Crystal record: AgNiGaAl (P4mm)

This crystal was modelled from PdNiGaAl (P4mm) by replacing Pd by Ag.

Our DFT code relaxed the cell in r2SCAN, with our DFT code's soft PAW datasets, plane waves to 500 eV, Gaussian smearing of 0.1 eV. A copy was also relaxed with the hybrid HSE06 (our DFT code).

Computing times, on virtual CPUs of a shared AMD EPYC server
Method | k-points | One run
r2SCAN (our DFT code) | 13×13×7 | 50 s on 1 CPU
SCAN (VASP) | 13×13×7 | not given
MS0 (VASP) | 13×13×7 | not given
HSE06 (our DFT code) | 11×11×6 | 41 s on 4 CPUs
PBEsol+DMFT (w2dynamics) | 20×20×8 | not given
One run is the wall time to compute the 4-atom cell from scratch, at fixed geometry with those k-points, plus any analysis of its bands, orbitals and charges, which differs between methods. DMFT's k-points and times are for primitive cells, which can have fewer atoms, and one run covers its bands and all the iterations of its loop.

The properties listed below are for a state with no moment on Ni. The plasma energy is the unscreened one, from the bands' slopes on the Fermi surface, which was sampled on a fine grid of its own, and not on the k-mesh. It is not the plasmon's energy, which is shifted by transitions between bands. Among metals that have been measured, Drude fits to optical data mostly come within 10% of such values for simple and noble metals. They are up to about 40% lower for transition metals and their compounds, and lower still for strongly correlated ones. The mean over directions is a root mean square. The product ρλ of resistivity and mean free path follows from the Fermi surface alone, which was sampled on a fine grid of its own, and not on the k-mesh. It assumes one mean free path λ for all electrons, and gives neither ρ nor λ by itself. The smaller it is, the less resistivity a thin film's or wire's surfaces add. As a guide to real films it is rough: among metals that have been measured, fits to resistivity against thickness match it for some, and are larger for most, at times tenfold. The mean over directions is a harmonic one. HSE06 tends to make a metal's bands too wide and its moments too large, so a GGA is often nearer to measurement.

Property | r2SCAN | HSE06
Formation energy (eV/atom) | −0.226 | −0.290
Volume per atom (Å³) | 14.11 | 14.23
Drude plasma energy (mean over directions), in eV | 7.14 | n/a
Resistivity times mean free path, ρλ (mean over directions), in 10⁻¹⁶ Ω m² | 10.5 | n/a

It has no band gap in r2SCAN. It has none in HSE06 either. Dynamical mean-field theory (PBEsol+DMFT in w2dynamics; U = 8.5 eV and J = 0.93 eV on Ni d) describes the paramagnet at 600 K. Such results depend on U and J. The paramagnet is a Fermi liquid. It has a mass enhancement of 1.1 and no large unscreened d moment.

At 0 K, PBEsol in our DFT code finds no imaginary vibration at the zone centre, though the machine-learned potential SevenNet-l3i5 finds almost no stiffness against one strain.

The crystal is tetragonal, P4mm (No. 99), with a = 2.868 Å, c = 6.861 Å. Its sites are Al 1b (1/2, 1/2, 0.207); Ni 1a (0, 0, 0.002); Ga 1b (1/2, 1/2, 0.790); Ag 1a (0, 0, 0.493).